Relaxed structures: Hf3Si2

In Hf3Si2, one Hf atom in 24 (4-fold site) was replaced by Mg or Ru. All runs used one cell of 40 atoms, in which the atoms and the lattice relaxed.

Mg substituting for Hf (4-fold site) in Hf3Si2 (P4/mbm), 1 in 24, relaxed in r2SCAN:
{"group": "I4/m", "cell": {"a": 9.88, "c": 14.685}, "sites": [["Hf", "2b", 0, 0, 0.5], ["Hf", "4c", 0, 0.5, 0], ["Hf", "4d", 0, 0.5, 0.25], ["Hf", "4e", 0, 0, 0.2534], ["Hf", "16i", 0.0771, 0.2503, 0.3753], ["Hf", "16i", 0.0772, 0.2509, 0.1253], ["Mg", "2a", 0, 0, 0], ["Si", "8h", 0.1264, 0.7501, 0.5], ["Si", "8h", 0.1275, 0.7474, 0], ["Si", "16i", 0.1259, 0.7501, 0.2501]]}

Mg substituting for Hf (4-fold site) in Hf3Si2 (P4/mbm), 1 in 24, relaxed in PBEsol:
{"group": "I4/m", "cell": {"a": 9.841, "c": 14.503}, "sites": [["Hf", "2b", 0, 0, 0.5], ["Hf", "4c", 0, 0.5, 0], ["Hf", "4d", 0, 0.5, 0.25], ["Hf", "4e", 0, 0, 0.2528], ["Hf", "16i", 0.0764, 0.2502, 0.3752], ["Hf", "16i", 0.0769, 0.2511, 0.1253], ["Mg", "2a", 0, 0, 0], ["Si", "8h", 0.1262, 0.7503, 0.5], ["Si", "8h", 0.1274, 0.7472, 0], ["Si", "16i", 0.1259, 0.7501, 0.25]]}

Mg substituting for Hf (4-fold site) in Hf3Si2 (P4/mbm), 1 in 24, relaxed in HSE06:
{"group": "I4/m", "cell": {"a": 9.89, "c": 14.744}, "sites": [["Hf", "2b", 0, 0, 0.5], ["Hf", "4c", 0, 0.5, 0], ["Hf", "4d", 0, 0.5, 0.25], ["Hf", "4e", 0, 0, 0.2541], ["Hf", "16i", 0.0775, 0.2506, 0.1253], ["Hf", "16i", 0.0777, 0.2503, 0.3754], ["Mg", "2a", 0, 0, 0], ["Si", "8h", 0.126, 0.7501, 0.5], ["Si", "8h", 0.1272, 0.747, 0], ["Si", "16i", 0.1254, 0.7502, 0.2501]]}

Ru substituting for Hf (4-fold site) in Hf3Si2 (P4/mbm), 1 in 24, relaxed in r2SCAN:
{"group": "I4/m", "cell": {"a": 9.793, "c": 14.757}, "sites": [["Hf", "2b", 0, 0, 0.5], ["Hf", "4c", 0, 0.5, 0], ["Hf", "4d", 0, 0.5, 0.25], ["Hf", "4e", 0, 0, 0.2556], ["Hf", "16i", 0.0751, 0.2453, 0.1259], ["Hf", "16i", 0.0784, 0.2525, 0.3756], ["Ru", "2a", 0, 0, 0], ["Si", "8h", 0.1221, 0.7564, 0], ["Si", "8h", 0.1282, 0.7474, 0.5], ["Si", "16i", 0.1257, 0.7496, 0.2513]]}

Ru substituting for Hf (4-fold site) in Hf3Si2 (P4/mbm), 1 in 24, relaxed in PBEsol:
{"group": "I4/m", "cell": {"a": 9.749, "c": 14.603}, "sites": [["Hf", "2b", 0, 0, 0.5], ["Hf", "4c", 0, 0.5, 0], ["Hf", "4d", 0, 0.5, 0.25], ["Hf", "4e", 0, 0, 0.255], ["Hf", "16i", 0.0749, 0.2454, 0.126], ["Hf", "16i", 0.0779, 0.2525, 0.3756], ["Ru", "2a", 0, 0, 0], ["Si", "8h", 0.1218, 0.7569, 0], ["Si", "8h", 0.1281, 0.7476, 0.5], ["Si", "16i", 0.1257, 0.7495, 0.2514]]}

Ru substituting for Hf (4-fold site) in Hf3Si2 (P4/mbm), 1 in 24, relaxed in HSE06:
{"group": "I4/m", "cell": {"a": 9.8, "c": 14.814}, "sites": [["Hf", "2b", 0, 0, 0.5], ["Hf", "4c", 0, 0.5, 0], ["Hf", "4d", 0, 0.5, 0.25], ["Hf", "4e", 0, 0, 0.2563], ["Hf", "16i", 0.0752, 0.245, 0.1258], ["Hf", "16i", 0.0791, 0.2526, 0.3757], ["Ru", "2a", 0, 0, 0], ["Si", "8h", 0.1216, 0.7565, 0], ["Si", "8h", 0.1277, 0.7472, 0.5], ["Si", "16i", 0.1252, 0.7496, 0.2513]]}
